Relaxed structures: LaScO3

Biaxial strain was applied to LaScO3 in the (001) plane. Positive strain is tensile. Indices refer to the conventional cell of the ordered crystal (Pnma). The atoms and the rest of the lattice relaxed, so that the only stress is the imposed one.

LaScO3 (Pnma), -2.4% biaxial strain in the (001) plane, relaxed in PBE (Quantum ESPRESSO):
{"group": "Pnma", "cell": {"a": 5.698, "b": 7.95, "c": 5.808}, "sites": [["La", "4c", 0.0388, 0.75, 0.9925], ["O", "4c", 0.0314, 0.25, 0.602], ["O", "8d", 0.2054, 0.0529, 0.2078], ["Sc", "4b", 0, 0, 0.5]]}

LaScO3 (Pnma), -1.2% biaxial strain in the (001) plane, relaxed in PBE (Quantum ESPRESSO):
{"group": "Pnma", "cell": {"a": 5.768, "b": 8.048, "c": 5.754}, "sites": [["La", "4c", 0.0424, 0.75, 0.9904], ["O", "4c", 0.0332, 0.25, 0.6012], ["O", "8d", 0.2041, 0.0531, 0.2054], ["Sc", "4b", 0, 0, 0.5]]}

LaScO3 (Pnma), +1.2% biaxial strain in the (001) plane, relaxed in PBE (Quantum ESPRESSO):
{"group": "Pnma", "cell": {"a": 5.908, "b": 8.243, "c": 5.645}, "sites": [["La", "4c", 0.0496, 0.75, 0.9856], ["O", "4c", 0.0363, 0.25, 0.6008], ["O", "8d", 0.2031, 0.0545, 0.2022], ["Sc", "4b", 0, 0, 0.5]]}

LaScO3 (Pnma), +2.4% biaxial strain in the (001) plane, relaxed in PBE (Quantum ESPRESSO):
{"group": "Pnma", "cell": {"a": 5.978, "b": 8.341, "c": 5.591}, "sites": [["La", "4c", 0.0532, 0.75, 0.9829], ["O", "4c", 0.0373, 0.25, 0.6011], ["O", "8d", 0.2031, 0.0556, 0.2013], ["Sc", "4b", 0, 0, 0.5]]}

LaScO3 (Pnma), +2.4% biaxial strain in the (001) plane, other dimensions held, relaxed in PBE (Quantum ESPRESSO):
{"group": "Pnma", "cell": {"a": 5.978, "b": 8.341, "c": 5.7}, "sites": [["La", "4c", 0.0503, 0.75, 0.9844], ["O", "4c", 0.0386, 0.25, 0.6035], ["O", "8d", 0.204, 0.0562, 0.204], ["Sc", "4b", 0, 0, 0.5]]}
